Cubic Eu3Cu3Bi4 from first principles

The starting structure is that of Sm3Cu3Sb4 (I-43d), with Sm replaced by Eu, and Sb replaced by Bi.

VASP relaxed the atoms and the lattice in PBE+U, with PBE PAW potentials (Cu, Eu, Bi), a 520 eV cutoff, Gaussian smearing of 0.1 eV, U = 6 eV on Eu f and 4×4×4 k-points along the computed cell's own vectors. The spins are collinear and spin–orbit coupling is left out, so no moment has an orbital part. An atom's moment is the part within a sphere round it, so the atoms' moments needn't add up to the cell's. In a test, a search of spin orders like the one below ended with antiparallel spins for three in four known antiferromagnets, and with parallel ones for seven in eight ferromagnets.

Computing times, on virtual CPUs of a shared Intel Xeon server
Method | k-points | Work | Runs | Total CPU time
PBE+U (VASP) | 4×4×4 | 1 cell of 20 atoms, relaxed | 6 | 83 h
A total includes any relaxation, mostly from another method's geometry, and further runs for band edges, spin states, other properties or references, whose cells and meshes can differ.

The PBE+U formation energy is against the pure elements, each relaxed by the same method, and has no fitted corrections. In a test on known compounds, such values lay typically 0.05 eV per atom from measured enthalpies, and over 0.18 in one case of ten. It doesn't show whether the crystal is stable against other compounds.

The crystal is cubic (I-43d). Its 20-atom cell in POSCAR format:
Eu3Cu3Bi4
1.0
-5.1186 5.1186 5.1186
5.1186 -5.1186 5.1186
5.1186 5.1186 -5.1186
Cu Eu Bi
6 6 8
Direct
0.375 0.25 0.625
0.125 0.75 0.875
0.25 0.625 0.375
0.75 0.875 0.125
0.625 0.375 0.25
0.875 0.125 0.75
0.875 0.25 0.125
0.625 0.75 0.375
0.25 0.125 0.875
0.75 0.375 0.625
0.125 0.875 0.25
0.375 0.625 0.75
0.6496 0.5 0
0.5 0 0.6496
0 0.6496 0.5
0.8504 0.8504 0.8504
0.5 0 0.1496
0.1496 0.5 0
0 0.1496 0.5
0.3504 0.3504 0.3504

Spin moments in μB, in the same order of atoms:
PBE+U: 0.00 0.00 0.00 0.00 0.00 0.00 6.73 6.73 6.72 −6.72 −6.73 −6.73 0.00 0.00 0.00 0.00 0.00 0.00 0.00 0.00

Net spin moment of the 20-atom cell: PBE+U gives 0.00 μB
Formation energy: PBE+U gives −0.425 eV/atom
Volume: PBE+U gives 26.82 Å³ per atom

In PBE+U the state given has antiparallel spins that cancel, and no gap or one of under 0.1 eV. Its spins started with sizes of 7 μB on Eu. The crystal was first relaxed from a start with parallel spins, and two other patterns of signs were then tried at that geometry. The lower lay 8 meV per atom of Eu below the first state, so it was relaxed in its turn and is the one given. The first had parallel spins, with a net moment of 42.17 μB for this cell. So small a difference leaves the true order open. The relaxation kept the symmetry of the atoms and their starting spins. Any distortions of under 0.02 Å were then averaged out.